Trigonal NaAsNI from first principles

NaAsNI was built from NaAsNCl (R3m; itself made from NaBiS2 by substitution) by replacing Cl by I.

How was it computed?
Structure relaxed by r2SCAN in the program VASP. Also run on that structure: PBE (Quantum ESPRESSO). Relaxed separately: PBEsol (VASP) and the machine-learned potential PET-MAD-S 1.6.

Computing times, on virtual CPUs of a shared server
Method | k-points | One run
r2SCAN (VASP) | 12×12×12 | not given
r2SCAN (GPAW) | 12×12×12 | 10 min on 8 CPUs
PBEsol (VASP) | 12×12×12 | not given
PBE (Quantum ESPRESSO) | 12×12×12 | not given
r2SCAN+D3(BJ) (VASP) | 12×12×12 | not given
PET-MAD-S 1.6 | n/a | under 1 s on 1 CPU
One run is the wall time to compute the 4-atom cell from scratch, at fixed geometry with those k-points, plus any analysis of its bands, orbitals and charges, which differs between methods.

A machine-learned potential finds that this structure, once disturbed, distorts and gains at least 412 meV per atom. Spin-orbit coupling is left out of the properties listed below, though the crystal holds I. The formation energy's elemental references include the I2 molecule.

What does the calculation predict?
Band gap (eV): r2SCAN gives 0.47, PBEsol gives 0.41, PBE gives 0.32
Formation energy (eV/atom): r2SCAN gives 0.030, PBEsol gives −0.034, PET-MAD-S 1.6 gives 0.047
Volume per atom (Å³): r2SCAN gives 19.35, PBEsol gives 19.00, PET-MAD-S 1.6 gives 19.76

In r2SCAN the gap is indirect; the valence edge is mainly I p.

What is known of its stability?
At 0 K, PET-MAD-S 1.6 finds it unstable, with imaginary vibration at the zone centre (down to 130i cm⁻¹). In r2SCAN it is unstable against its elements.

Where are the atoms?
The crystal is trigonal (R3m). Its primitive cell in POSCAR format:
NaAsNI
1.0
-3.5514 0 0
1.7757 -3.0756 0
1.7757 1.0252 7.0868
N Na I As
1 1 1 1
Direct
0.5264 0.2632 0.7896
0.0434 0.5217 0.5651
0.4909 0.7454 0.2363
0.9394 0.9697 0.909